Relaxed structures: TaNi

One point defect at a time was put into TaNi: Ta vacancy; C interstitial; B interstitial. The perfect cell has 32 atoms. Its lattice was held, and the atoms relaxed.

A neutral Ta vacancy in TaNi (P4/mmm), 32-atom cell, relaxed in r2SCAN:
{"group": "I4/mmm", "cell": {"a": 7.743, "c": 14.972}, "sites": [["Ni", "16n", 0, 0.2475, 0.1262], ["Ni", "16n", 0, 0.2483, 0.3788], ["Ta", "2b", 0, 0, 0.5], ["Ta", "4c", 0, 0.5, 0], ["Ta", "4d", 0, 0.5, 0.25], ["Ta", "4e", 0, 0, 0.2506], ["Ta", "8f", 0.25, 0.25, 0.25], ["Ta", "8h", 0.2327, 0.2327, 0]]}

A neutral Ta vacancy in TaNi (P4/mmm), 32-atom cell, relaxed in PBEsol:
{"group": "I4/mmm", "cell": {"a": 7.72, "c": 14.864}, "sites": [["Ni", "16n", 0, 0.2467, 0.1263], ["Ni", "16n", 0, 0.2487, 0.3786], ["Ta", "2b", 0, 0, 0.5], ["Ta", "4c", 0, 0.5, 0], ["Ta", "4d", 0, 0.5, 0.25], ["Ta", "4e", 0, 0, 0.2508], ["Ta", "8f", 0.25, 0.25, 0.25], ["Ta", "8h", 0.2337, 0.2337, 0]]}

A neutral C interstitial in TaNi (P4/mmm), 32-atom cell, relaxed in r2SCAN:
{"group": "Fmmm", "cell": {"a": 10.95, "b": 10.95, "c": 14.972}, "sites": [["C", "4a", 0, 0, 0], ["Ni", "8g", 0.1185, 0, 0.5], ["Ni", "8g", 0.1632, 0, 0], ["Ni", "16l", 0.1195, 0.25, 0.25], ["Ni", "16n", 0.1193, 0, 0.2461], ["Ni", "16o", 0.1334, 0.2442, 0.5], ["Ta", "16m", 0, 0.1245, 0.3765], ["Ta", "16m", 0, 0.1256, 0.1158], ["Ta", "32p", 0.2462, 0.1257, 0.3696]]}

A neutral C interstitial in TaNi (P4/mmm), 32-atom cell, relaxed in PBEsol:
{"group": "Fmmm", "cell": {"a": 10.917, "b": 10.917, "c": 14.864}, "sites": [["C", "4a", 0, 0, 0], ["Ni", "8g", 0.1188, 0, 0.5], ["Ni", "8g", 0.1636, 0, 0], ["Ni", "16l", 0.1189, 0.25, 0.25], ["Ni", "16n", 0.1187, 0, 0.2461], ["Ni", "16o", 0.1339, 0.2442, 0.5], ["Ta", "16m", 0, 0.1244, 0.3768], ["Ta", "16m", 0, 0.1258, 0.1156], ["Ta", "32p", 0.2462, 0.1258, 0.3691]]}

A neutral B interstitial in TaNi (P4/mmm), 32-atom cell, relaxed in r2SCAN:
{"group": "Fmm2", "cell": {"a": 10.95, "b": 14.972, "c": 10.95}, "sites": [["B", "4a", 0, 0, 0.0656], ["Ni", "8d", 0.117, 0, 0.2328], ["Ni", "8d", 0.1181, 0, 0.5068], ["Ni", "8d", 0.1332, 0, 0.752], ["Ni", "8d", 0.1578, 0, 0.9999], ["Ni", "16e", 0.1246, 0.2462, 0.7602], ["Ni", "16e", 0.1251, 0.2496, 0.9965], ["Ta", "8c", 0, 0.1158, 0.8857], ["Ta", "8c", 0, 0.1205, 0.3797], ["Ta", "8c", 0, 0.1241, 0.6316], ["Ta", "8c", 0, 0.1425, 0.1337], ["Ta", "16e", 0.2451, 0.123, 0.3727], ["Ta", "16e", 0.2464, 0.1304, 0.6242]]}

A neutral B interstitial in TaNi (P4/mmm), 32-atom cell, relaxed in PBEsol:
{"group": "Fmm2", "cell": {"a": 10.917, "b": 14.864, "c": 10.917}, "sites": [["B", "4a", 0, 0, 0.0688], ["Ni", "8d", 0.1172, 0, 0.2324], ["Ni", "8d", 0.1186, 0, 0.5075], ["Ni", "8d", 0.1335, 0, 0.7513], ["Ni", "8d", 0.1575, 0, 0.9999], ["Ni", "16e", 0.1245, 0.2461, 0.7608], ["Ni", "16e", 0.1248, 0.2497, 0.9955], ["Ta", "8c", 0, 0.1152, 0.8857], ["Ta", "8c", 0, 0.1199, 0.3796], ["Ta", "8c", 0, 0.1243, 0.6314], ["Ta", "8c", 0, 0.1434, 0.1338], ["Ta", "16e", 0.2451, 0.1229, 0.3725], ["Ta", "16e", 0.2466, 0.131, 0.6241]]}
